Relaxed structures: Pt2Al3

In Pt2Al3, one Al atom in 27 (11-fold site) was replaced by Zn, Sn or Pb. All runs used one cell of 45 atoms, in which the atoms and the lattice relaxed.

Pt2Al3 (P-3m1), relaxed in BEEF-vdW (VASP):
{"group": "P-3m1", "cell": {"a": 4.248, "c": 5.252}, "sites": [["Al", "1a", 0, 0, 0], ["Al", "2d", "1/3", "2/3", 0.647], ["Pt", "2d", "1/3", "2/3", 0.1681]]}

Pt2Al3 (P-3m1), relaxed in r2SCAN+rVV10 (our DFT code):
{"group": "P-3m1", "cell": {"a": 4.201, "c": 5.178}, "sites": [["Al", "1a", 0, 0, 0], ["Al", "2d", "1/3", "2/3", 0.6467], ["Pt", "2d", "1/3", "2/3", 0.1657]]}

Pt2Al3 (P-3m1), relaxed in HSE12s (our DFT code):
{"group": "P-3m1", "cell": {"a": 4.206, "c": 5.165}, "sites": [["Al", "1a", 0, 0, 0], ["Al", "2d", "1/3", "2/3", 0.3542], ["Pt", "2d", "1/3", "2/3", 0.8368]]}

Zn substituting for Al (11-fold site) in Pt2Al3 (P-3m1), 1 in 27, relaxed in r2SCAN (our DFT code):
{"group": "R3m", "cell": {"a": 12.622, "c": 15.596}, "sites": [["Al", "3a", 0, 0, 0.4375], ["Al", "3a", 0, 0, 0.7708], ["Al", "9b", 0.1104, 0.2208, 0.2204], ["Al", "9b", 0.111, 0.222, 0.889], ["Al", "9b", 0.111, 0.5555, 0.2229], ["Al", "9b", 0.2189, 0.1095, 0.0076], ["Al", "9b", 0.2219, 0.111, 0.3399], ["Al", "9b", 0.2219, 0.4439, 0.3399], ["Al", "18c", 0.0001, 0.3337, 0.4379], ["Pt", "3a", 0, 0, 0.2775], ["Pt", "3a", 0, 0, 0.6109], ["Pt", "3a", 0, 0, 0.9402], ["Pt", "9b", 0.2199, 0.4398, 0.8346], ["Pt", "9b", 0.2217, 0.4435, 0.4999], ["Pt", "9b", 0.2221, 0.4442, 0.1669], ["Pt", "18c", 0.0002, 0.3331, 0.6115], ["Zn", "3a", 0, 0, 0.1035]]}

Zn substituting for Al (11-fold site) in Pt2Al3 (P-3m1), 1 in 27, relaxed in PBEsol (our DFT code):
{"group": "R3m", "cell": {"a": 12.603, "c": 15.572}, "sites": [["Al", "3a", 0, 0, 0.4373], ["Al", "3a", 0, 0, 0.7706], ["Al", "9b", 0.1104, 0.2207, 0.2201], ["Al", "9b", 0.111, 0.5555, 0.223], ["Al", "9b", 0.111, 0.222, 0.889], ["Al", "9b", 0.2185, 0.1093, 0.0079], ["Al", "9b", 0.2219, 0.1109, 0.3402], ["Al", "9b", 0.2219, 0.4438, 0.3401], ["Al", "18c", 0.0001, 0.3331, 0.771], ["Pt", "3a", 0, 0, 0.2769], ["Pt", "3a", 0, 0, 0.6103], ["Pt", "3a", 0, 0, 0.9398], ["Pt", "9b", 0.22, 0.44, 0.8351], ["Pt", "9b", 0.2218, 0.4435, 0.5005], ["Pt", "9b", 0.2221, 0.4442, 0.1674], ["Pt", "18c", 0.0002, 0.3338, 0.2776], ["Zn", "3a", 0, 0, 0.1033]]}

Zn substituting for Al (11-fold site) in Pt2Al3 (P-3m1), 1 in 27, relaxed in BEEF-vdW (VASP):
{"group": "R3m", "cell": {"a": 12.734, "c": 15.798}, "sites": [["Al", "3a", 0, 0, 0.4375], ["Al", "3a", 0, 0, 0.7708], ["Al", "9b", 0.1104, 0.2208, 0.2206], ["Al", "9b", 0.1109, 0.2217, 0.8892], ["Al", "9b", 0.111, 0.5555, 0.2228], ["Al", "9b", 0.2195, 0.1098, 0.0075], ["Al", "9b", 0.222, 0.111, 0.3399], ["Al", "9b", 0.222, 0.444, 0.3399], ["Al", "18c", 0.0001, 0.3332, 0.7712], ["Pt", "3a", 0, 0, 0.2784], ["Pt", "3a", 0, 0, 0.6115], ["Pt", "3a", 0, 0, 0.9403], ["Pt", "9b", 0.2195, 0.439, 0.834], ["Pt", "9b", 0.2217, 0.4434, 0.4991], ["Pt", "9b", 0.2221, 0.4442, 0.1661], ["Pt", "18c", 0.0002, 0.333, 0.6122], ["Zn", "3a", 0, 0, 0.1033]]}

Zn substituting for Al (11-fold site) in Pt2Al3 (P-3m1), 1 in 27, relaxed in r2SCAN+rVV10 (our DFT code):
{"group": "R3m", "cell": {"a": 12.591, "c": 15.565}, "sites": [["Al", "3a", 0, 0, 0.4374], ["Al", "3a", 0, 0, 0.7708], ["Al", "9b", 0.1104, 0.2208, 0.2203], ["Al", "9b", 0.111, 0.222, 0.889], ["Al", "9b", 0.111, 0.5555, 0.2229], ["Al", "9b", 0.2188, 0.1094, 0.0077], ["Al", "9b", 0.2219, 0.111, 0.34], ["Al", "9b", 0.2219, 0.4438, 0.34], ["Al", "18c", 0.0001, 0.3337, 0.4378], ["Pt", "3a", 0, 0, 0.2773], ["Pt", "3a", 0, 0, 0.6107], ["Pt", "3a", 0, 0, 0.9401], ["Pt", "9b", 0.22, 0.44, 0.8347], ["Pt", "9b", 0.2217, 0.4435, 0.5001], ["Pt", "9b", 0.2221, 0.4442, 0.1671], ["Pt", "18c", 0.0002, 0.3338, 0.278], ["Zn", "3a", 0, 0, 0.1035]]}

Sn substituting for Al (11-fold site) in Pt2Al3 (P-3m1), 1 in 27, relaxed in r2SCAN (our DFT code):
{"group": "R3m", "cell": {"a": 12.686, "c": 15.599}, "sites": [["Al", "3a", 0, 0, 0.4394], ["Al", "3a", 0, 0, 0.7698], ["Al", "9b", 0.11, 0.555, 0.8938], ["Al", "9b", 0.1108, 0.2215, 0.5539], ["Al", "9b", 0.1108, 0.2216, 0.8881], ["Al", "9b", 0.2179, 0.4359, 0.6715], ["Al", "9b", 0.2215, 0.4429, 0.0071], ["Al", "9b", 0.2216, 0.1108, 0.673], ["Al", "18c", 0.0006, 0.3346, 0.1049], ["Pt", "3a", 0, 0, 0.2811], ["Pt", "3a", 0, 0, 0.6107], ["Pt", "3a", 0, 0, 0.9361], ["Pt", "9b", 0.2199, 0.4397, 0.8343], ["Pt", "9b", 0.2215, 0.443, 0.4996], ["Pt", "9b", 0.222, 0.4439, 0.1672], ["Pt", "18c", 0.0001, 0.3334, 0.2777], ["Sn", "3a", 0, 0, 0.1017]]}

Sn substituting for Al (11-fold site) in Pt2Al3 (P-3m1), 1 in 27, relaxed in PBEsol (our DFT code):
{"group": "R3m", "cell": {"a": 12.666, "c": 15.578}, "sites": [["Al", "3a", 0, 0, 0.4393], ["Al", "3a", 0, 0, 0.7695], ["Al", "9b", 0.1102, 0.5551, 0.8937], ["Al", "9b", 0.1108, 0.2215, 0.5539], ["Al", "9b", 0.1108, 0.2216, 0.8882], ["Al", "9b", 0.218, 0.436, 0.6718], ["Al", "9b", 0.2215, 0.4429, 0.0073], ["Al", "9b", 0.2216, 0.1108, 0.6732], ["Al", "18c", 0.0006, 0.3346, 0.1047], ["Pt", "3a", 0, 0, 0.2806], ["Pt", "3a", 0, 0, 0.6101], ["Pt", "3a", 0, 0, 0.9356], ["Pt", "9b", 0.2199, 0.4398, 0.8349], ["Pt", "9b", 0.2215, 0.443, 0.5001], ["Pt", "9b", 0.2219, 0.4438, 0.1677], ["Pt", "18c", 0, 0.3332, 0.6105], ["Sn", "3a", 0, 0, 0.1015]]}

Sn substituting for Al (11-fold site) in Pt2Al3 (P-3m1), 1 in 27, relaxed in BEEF-vdW (VASP):
{"group": "R3m", "cell": {"a": 12.798, "c": 15.805}, "sites": [["Al", "3a", 0, 0, 0.4397], ["Al", "3a", 0, 0, 0.7697], ["Al", "9b", 0.1102, 0.5551, 0.894], ["Al", "9b", 0.1107, 0.2215, 0.8884], ["Al", "9b", 0.1108, 0.2215, 0.5539], ["Al", "9b", 0.2177, 0.4355, 0.6715], ["Al", "9b", 0.2215, 0.443, 0.0071], ["Al", "9b", 0.2216, 0.1108, 0.673], ["Al", "18c", 0.0006, 0.3347, 0.1048], ["Pt", "3a", 0, 0, 0.2822], ["Pt", "3a", 0, 0, 0.6115], ["Pt", "3a", 0, 0, 0.9358], ["Pt", "9b", 0.2193, 0.4386, 0.8336], ["Pt", "9b", 0.2214, 0.4428, 0.4987], ["Pt", "9b", 0.2219, 0.4438, 0.1664], ["Pt", "18c", 0.0003, 0.3335, 0.2785], ["Sn", "3a", 0, 0, 0.1015]]}

Sn substituting for Al (11-fold site) in Pt2Al3 (P-3m1), 1 in 27, relaxed in r2SCAN+rVV10 (our DFT code):
{"group": "R3m", "cell": {"a": 12.651, "c": 15.575}, "sites": [["Al", "3a", 0, 0, 0.4393], ["Al", "3a", 0, 0, 0.7697], ["Al", "9b", 0.11, 0.555, 0.8937], ["Al", "9b", 0.1108, 0.2215, 0.554], ["Al", "9b", 0.1108, 0.2217, 0.8882], ["Al", "9b", 0.218, 0.436, 0.6716], ["Al", "9b", 0.2214, 0.4429, 0.0072], ["Al", "9b", 0.2216, 0.1108, 0.6731], ["Al", "18c", 0.0006, 0.3346, 0.1047], ["Pt", "3a", 0, 0, 0.2809], ["Pt", "3a", 0, 0, 0.6106], ["Pt", "3a", 0, 0, 0.9362], ["Pt", "9b", 0.22, 0.4399, 0.8344], ["Pt", "9b", 0.2215, 0.4431, 0.4997], ["Pt", "9b", 0.2219, 0.4439, 0.1673], ["Pt", "18c", 0, 0.3332, 0.6109], ["Sn", "3a", 0, 0, 0.1017]]}

Pb substituting for Al (11-fold site) in Pt2Al3 (P-3m1), 1 in 27, relaxed in r2SCAN (our DFT code):
{"group": "R3m", "cell": {"a": 12.711, "c": 15.627}, "sites": [["Al", "3a", 0, 0, 0.4396], ["Al", "3a", 0, 0, 0.7686], ["Al", "9b", 0.11, 0.555, 0.8951], ["Al", "9b", 0.1104, 0.2209, 0.8886], ["Al", "9b", 0.1105, 0.2211, 0.5533], ["Al", "9b", 0.2156, 0.4313, 0.6715], ["Al", "9b", 0.2213, 0.4426, 0.0071], ["Al", "9b", 0.2215, 0.1108, 0.6729], ["Al", "18c", 0.0008, 0.3351, 0.1051], ["Pb", "3a", 0, 0, 0.0994], ["Pt", "3a", 0, 0, 0.2821], ["Pt", "3a", 0, 0, 0.6104], ["Pt", "3a", 0, 0, 0.9308], ["Pt", "9b", 0.2176, 0.4352, 0.8351], ["Pt", "9b", 0.2209, 0.4417, 0.4993], ["Pt", "9b", 0.2219, 0.4437, 0.1671], ["Pt", "18c", 0.0007, 0.3339, 0.2781]]}

Pb substituting for Al (11-fold site) in Pt2Al3 (P-3m1), 1 in 27, relaxed in PBEsol (our DFT code):
{"group": "R3m", "cell": {"a": 12.69, "c": 15.607}, "sites": [["Al", "3a", 0, 0, 0.4395], ["Al", "3a", 0, 0, 0.7683], ["Al", "9b", 0.1104, 0.5552, 0.8946], ["Al", "9b", 0.1104, 0.2209, 0.8888], ["Al", "9b", 0.1106, 0.2211, 0.5533], ["Al", "9b", 0.2158, 0.4315, 0.6718], ["Al", "9b", 0.2213, 0.4427, 0.0074], ["Al", "9b", 0.2216, 0.1108, 0.6731], ["Al", "18c", 0.0008, 0.3351, 0.1049], ["Pb", "3a", 0, 0, 0.0992], ["Pt", "3a", 0, 0, 0.2817], ["Pt", "3a", 0, 0, 0.6098], ["Pt", "3a", 0, 0, 0.9303], ["Pt", "9b", 0.2177, 0.4354, 0.8358], ["Pt", "9b", 0.2209, 0.4418, 0.4998], ["Pt", "9b", 0.2218, 0.4436, 0.1677], ["Pt", "18c", 0.0007, 0.3339, 0.2775]]}

Pb substituting for Al (11-fold site) in Pt2Al3 (P-3m1), 1 in 27, relaxed in BEEF-vdW (VASP):
{"group": "R3m", "cell": {"a": 12.826, "c": 15.84}, "sites": [["Al", "3a", 0, 0, 0.4401], ["Al", "3a", 0, 0, 0.7684], ["Al", "9b", 0.1103, 0.2206, 0.8893], ["Al", "9b", 0.1105, 0.5553, 0.8953], ["Al", "9b", 0.1106, 0.2212, 0.5531], ["Al", "9b", 0.2152, 0.4304, 0.6715], ["Al", "9b", 0.2213, 0.4426, 0.0071], ["Al", "9b", 0.2215, 0.1107, 0.6729], ["Al", "18c", 0.0009, 0.3352, 0.105], ["Pb", "3a", 0, 0, 0.099], ["Pt", "3a", 0, 0, 0.2835], ["Pt", "3a", 0, 0, 0.611], ["Pt", "3a", 0, 0, 0.93], ["Pt", "9b", 0.2167, 0.4335, 0.8345], ["Pt", "9b", 0.2207, 0.4415, 0.4983], ["Pt", "9b", 0.2218, 0.4436, 0.1663], ["Pt", "18c", 0.001, 0.3339, 0.2788]]}

Pb substituting for Al (11-fold site) in Pt2Al3 (P-3m1), 1 in 27, relaxed in r2SCAN+rVV10 (our DFT code):
{"group": "R3m", "cell": {"a": 12.675, "c": 15.602}, "sites": [["Al", "3a", 0, 0, 0.4395], ["Al", "3a", 0, 0, 0.7686], ["Al", "9b", 0.11, 0.555, 0.8949], ["Al", "9b", 0.1105, 0.221, 0.8886], ["Al", "9b", 0.1106, 0.2211, 0.5533], ["Al", "9b", 0.2158, 0.4317, 0.6716], ["Al", "9b", 0.2213, 0.4426, 0.0073], ["Al", "9b", 0.2215, 0.1108, 0.673], ["Al", "18c", 0.0008, 0.3325, 0.4383], ["Pb", "3a", 0, 0, 0.0994], ["Pt", "3a", 0, 0, 0.2819], ["Pt", "3a", 0, 0, 0.6103], ["Pt", "3a", 0, 0, 0.931], ["Pt", "9b", 0.2178, 0.4356, 0.8353], ["Pt", "9b", 0.2209, 0.4419, 0.4994], ["Pt", "9b", 0.2218, 0.4437, 0.1673], ["Pt", "18c", 0.0006, 0.3339, 0.2779]]}

Pb substituting for Al (11-fold site) in Pt2Al3 (P-3m1), 1 in 27, relaxed in HSE12s (our DFT code):
{"group": "R3m", "cell": {"a": 12.692, "c": 15.55}, "sites": [["Al", "3a", 0, 0, 0.439], ["Al", "3a", 0, 0, 0.7683], ["Al", "9b", 0.1099, 0.5549, 0.895], ["Al", "9b", 0.1105, 0.2209, 0.553], ["Al", "9b", 0.1105, 0.221, 0.8884], ["Al", "9b", 0.2153, 0.4306, 0.672], ["Al", "9b", 0.2213, 0.4425, 0.0076], ["Al", "9b", 0.2216, 0.1108, 0.6734], ["Al", "18c", 0.0009, 0.3352, 0.1048], ["Pb", "3a", 0, 0, 0.0989], ["Pt", "3a", 0, 0, 0.2806], ["Pt", "3a", 0, 0, 0.6095], ["Pt", "3a", 0, 0, 0.93], ["Pt", "9b", 0.218, 0.436, 0.8362], ["Pt", "9b", 0.2207, 0.4414, 0.5004], ["Pt", "9b", 0.2219, 0.4439, 0.1682], ["Pt", "18c", 0.0007, 0.3339, 0.2771]]}
